PtAlPb (F-43m)

This crystal was built from PtAlSn (F-43m) by replacing Sn by Pb.

Our DFT code relaxed the cell in r2SCAN, with our DFT code's soft PAW datasets, plane waves to 500 eV, Gaussian smearing of 0.1 eV. A copy was also relaxed with the hybrid HSE06 (our DFT code), PBEsol (our DFT code) and PBEsol+SOC (VASP).

Computing times, on virtual CPUs of a shared AMD EPYC server
Method | k-points | One run
r2SCAN (our DFT code) | 11×11×11 | 35 s on 1 CPU
r2SCAN (VASP) | 11×11×11 | not given
PBEsol (our DFT code) | 11×11×11 | 15 s on 1 CPU
PBEsol+SOC (VASP) | 11×11×11 | not given
OFR2 (VASP) | 11×11×11 | not given
TPSS (VASP) | 11×11×11 | not given
HSE06 (our DFT code) | 9×9×9 | 35 s on 4 CPUs
RPA@r2SCAN (VASP) | n/a | not given
One run is the wall time to compute the 3-atom cell from scratch, at fixed geometry with those k-points, plus any analysis of its bands, orbitals and charges, which differs between methods. The RPA's time for a cell covers about twenty starts of its program, on the primitive cell and several k-meshes, which count as one run.

The Fermi velocity is from interpolated bands, which at times puts it 10 to 20% too low. HSE06 tends to make a metal's bands too wide and its moments too large, so a GGA is often nearer to measurement. The density of states is a broadened average over interpolated bands, and can be 20% or more from the value at the Fermi level itself.

The crystal is cubic (F-43m). Its primitive cell in JSON:
{"lattice_angstrom": [[0.0, 3.1667, 3.1667], [3.1667, 0.0, 3.1667], [3.1667, 3.1667, 0.0]], "species": ["Al", "Pb", "Pt"], "fractional": [[0.75, 0.75, 0.75], [0.25, 0.25, 0.25], [0.0, 0.0, 0.0]]}

Property | r2SCAN | HSE06 | PBEsol | PBEsol+SOC
Formation energy (eV/atom) | −0.430 | −0.492 | −0.366 | −0.332
Volume per atom (Å³) | 21.17 | 21.00 | 20.96 | 20.84
Bulk modulus (GPa) | n/a | 107 | 106 | n/a
Density of states at E_F (states/eV per atom) | 0.31 | 0.27 | 0.32 | 0.31
Shear modulus (GPa) | n/a | 25 | 24 | n/a
Debye temperature from elasticity (K) | n/a | 180 | 176 | n/a
Highest phonon at Γ (cm⁻¹) | 188 | 191 | 194 | n/a
Mean Fermi velocity (10⁵ m/s) | 10.4 | 11.8 | 9.9 | 9.2

It has no band gap in r2SCAN. It has none in HSE06 either.

At 0 K, r2SCAN finds no imaginary vibration at the zone centre. The RPA's numerical error is about 5 meV per atom in a crystal with a clear gap and 15 in one without, or at times three times that, so it doesn't resolve smaller differences. In RPA@r2SCAN (VASP), at the r2SCAN geometry, this crystal's formation energy from the elements is −0.408 eV/atom.